Relaxed structures: LaSF

Biaxial strain was applied to LaSF in the (001) plane. Positive strain is tensile. The atoms and the rest of the lattice relaxed, so that the only stress is the imposed one.

LaSF (P4/nmm), -0.5% biaxial strain in the (001) plane, relaxed in PBEsol (Quantum ESPRESSO):
{"group": "P4/nmm", "origin": 2, "cell": {"a": 3.985, "c": 6.939}, "sites": [["F", "2a", 0.25, 0.75, 0], ["La", "2c", 0.25, 0.25, 0.7696], ["S", "2c", 0.25, 0.25, 0.3508]]}

LaSF (P4/nmm), -0.5% biaxial strain in the (001) plane, relaxed in LDA (CP2K):
{"group": "P4/nmm", "origin": 2, "cell": {"a": 3.969, "c": 6.881}, "sites": [["F", "2a", 0.25, 0.75, 0], ["La", "2c", 0.25, 0.25, 0.7708], ["S", "2c", 0.25, 0.25, 0.3497]]}

LaSF (P4/nmm), +0.5% biaxial strain in the (001) plane, relaxed in PBEsol (Quantum ESPRESSO):
{"group": "P4/nmm", "origin": 2, "cell": {"a": 4.025, "c": 6.867}, "sites": [["F", "2a", 0.25, 0.75, 0], ["La", "2c", 0.25, 0.25, 0.7697], ["S", "2c", 0.25, 0.25, 0.349]]}

LaSF (P4/nmm), +0.5% biaxial strain in the (001) plane, relaxed in LDA (CP2K):
{"group": "P4/nmm", "origin": 2, "cell": {"a": 4.009, "c": 6.808}, "sites": [["F", "2a", 0.25, 0.75, 0], ["La", "2c", 0.25, 0.25, 0.7709], ["S", "2c", 0.25, 0.25, 0.3477]]}

LaSF (P4/nmm), +1% biaxial strain in the (001) plane, relaxed in PBEsol (Quantum ESPRESSO):
{"group": "P4/nmm", "origin": 2, "cell": {"a": 4.045, "c": 6.831}, "sites": [["F", "2a", 0.25, 0.75, 0], ["La", "2c", 0.25, 0.25, 0.7698], ["S", "2c", 0.25, 0.25, 0.3481]]}

LaSF (P4/nmm), +1% biaxial strain in the (001) plane, relaxed in LDA (CP2K):
{"group": "P4/nmm", "origin": 2, "cell": {"a": 4.029, "c": 6.772}, "sites": [["F", "2a", 0.25, 0.75, 0], ["La", "2c", 0.25, 0.25, 0.771], ["S", "2c", 0.25, 0.25, 0.3467]]}

LaSF (P4/nmm), +1% biaxial strain in the (001) plane, other dimensions held, relaxed in PBEsol (Quantum ESPRESSO):
{"group": "P4/nmm", "origin": 2, "cell": {"a": 4.045, "c": 6.903}, "sites": [["F", "2a", 0.25, 0.75, 0], ["La", "2c", 0.25, 0.25, 0.7697], ["S", "2c", 0.25, 0.25, 0.349]]}

LaSF (P4/nmm), +1% biaxial strain in the (001) plane, other dimensions held, relaxed in LDA (CP2K):
{"group": "P4/nmm", "origin": 2, "cell": {"a": 4.029, "c": 6.844}, "sites": [["F", "2a", 0.25, 0.75, 0], ["La", "2c", 0.25, 0.25, 0.771], ["S", "2c", 0.25, 0.25, 0.3477]]}
